Relaxed structures: W2TiMoSe8

In W2TiMoSe8, one Se atom in 16 (next to 1 Ti and 2 W) was replaced by P or Te. All runs used one cell of 24 atoms, in which the atoms and the lattice relaxed.

P substituting for Se (next to 1 Ti and 2 W) in W2TiMoSe8 (Pmm2), 1 in 16, relaxed in r2SCAN+rVV10:
24
Lattice="6.6683 0 0 -3.3342 0.0035 -5.8072 0 12.919 -0.0078" pbc="T T T"
Se -1.686 4.828 -4.851
Se 1.686 4.828 -4.851
Se -1.662 8.15 -4.841
Se 1.662 8.15 -4.841
Mo -1.667 12.9 -4.841
Mo 1.667 12.9 -4.841
Ti 3.334 6.497 -3.957
Se 0 1.632 -3.871
Se 3.334 1.629 -3.864
Ti 0 6.457 -3.871
Se 0 11.257 -3.87
Se 3.334 11.256 -3.875
P 0 7.998 -1.953
W 0 12.908 -1.951
Se 0 4.776 -1.941
Se 3.334 4.928 -1.909
Se 3.334 8.102 -1.911
W 3.334 12.897 -1.949
Se 1.671 1.626 -0.966
Se 4.998 1.626 -0.966
W 1.567 6.525 -0.958
W 5.102 6.525 -0.958
Se 1.661 11.255 -0.98
Se 5.008 11.255 -0.98

P substituting for Se (next to 1 Ti and 2 W) in W2TiMoSe8 (Pmm2), 1 in 16, relaxed in rVV10:
24
Lattice="6.7658 0 0 -3.3829 0.0023 -5.8911 0 12.9635 -0.0052" pbc="T T T"
Se -1.707 4.819 -4.914
Se 1.707 4.819 -4.914
Se -1.685 8.199 -4.903
Se 1.685 8.199 -4.903
Mo -1.691 12.947 -4.909
Mo 1.691 12.947 -4.909
Ti 3.383 6.518 -4.012
Se 0 1.665 -3.929
Se 3.383 1.662 -3.922
Ti 0 6.476 -3.93
Se 0 11.273 -3.923
Se 3.383 11.273 -3.93
Se 0 4.772 -1.966
P 0 8.021 -1.975
W 3.383 12.944 -1.975
W 0 12.956 -1.977
Se 3.383 4.913 -1.944
Se 3.383 8.156 -1.947
Se 1.695 1.66 -0.98
Se 5.07 1.66 -0.98
W 1.606 6.547 -0.971
W 5.16 6.547 -0.971
Se 1.684 11.271 -0.991
Se 5.081 11.271 -0.991

Te substituting for Se (next to 1 Ti and 2 W) in W2TiMoSe8 (Pmm2), 1 in 16, relaxed in r2SCAN+rVV10:
24
Lattice="6.6943 0 0 -3.3471 -0.0053 -5.8416 0 13.0983 0.0121" pbc="T T T"
Mo -1.674 0.028 -4.859
Mo 1.674 0.028 -4.859
Se -1.678 4.806 -4.856
Se 1.678 4.806 -4.856
Se -1.668 8.18 -4.852
Se 1.668 8.18 -4.852
Ti 0 6.479 -4.028
Ti 3.347 6.493 -3.986
Se 0 1.668 -3.886
Se 3.347 1.669 -3.889
Se 0 11.484 -3.879
Se 3.347 11.48 -3.875
W 0 0.024 -1.953
W 3.347 0.03 -1.955
Se 3.347 4.875 -1.955
Se 0 4.949 -1.927
Se 3.347 8.118 -1.946
Te 0 8.317 -1.914
Se 1.672 1.669 -0.975
Se 5.022 1.669 -0.975
Se 1.678 11.49 -0.956
Se 5.016 11.49 -0.956
W 1.728 6.494 -0.893
W 4.966 6.494 -0.893

Te substituting for Se (next to 1 Ti and 2 W) in W2TiMoSe8 (Pmm2), 1 in 16, relaxed in rVV10:
24
Lattice="6.7944 0 0 -3.3972 -0.0063 -5.9258 0 13.1384 0.0144" pbc="T T T"
Mo -1.7 0.026 -4.93
Mo 1.7 0.026 -4.93
Se -1.704 4.801 -4.92
Se 1.704 4.801 -4.92
Se -1.693 8.225 -4.916
Se 1.693 8.225 -4.916
Ti 0 6.495 -4.082
Ti 3.397 6.515 -4.033
Se 0 1.697 -3.944
Se 3.397 1.697 -3.948
Se 0 11.492 -3.936
Se 3.397 11.487 -3.93
W 0 0.023 -1.982
W 3.397 0.029 -1.985
Se 0 4.944 -1.955
Se 3.397 4.862 -1.985
Se 3.397 8.174 -1.977
Te 0 8.367 -1.942
Se 1.697 1.698 -0.99
Se 5.098 1.698 -0.99
Se 1.704 11.498 -0.967
Se 5.09 11.498 -0.967
W 1.761 6.515 -0.909
W 5.034 6.515 -0.909
